Relaxed structures: TiNb

The crystal structure of TiNb was changed from Pmmn to Cmmm or CsCl type. The composition was held, and the atoms and the lattice relaxed within each structure's symmetry.

TiNb (Pmmn), unstable to distortion according to a learned potential, relaxed in PBE:
{"group": "Pmmn", "origin": 2, "cell": {"a": 2.747, "b": 4.749, "c": 5.485}, "sites": [["Nb", "2a", 0.25, 0.25, 0.6241], ["Ti", "2b", 0.25, 0.75, 0.8947]]}

TiNb (Cmmm), relaxed in PBE:
{"group": "Cmmm", "cell": {"a": 3.271, "b": 4.633, "c": 4.643}, "sites": [["Nb", "2a", 0, 0, 0], ["Ti", "2c", 0, 0.5, 0.5]]}
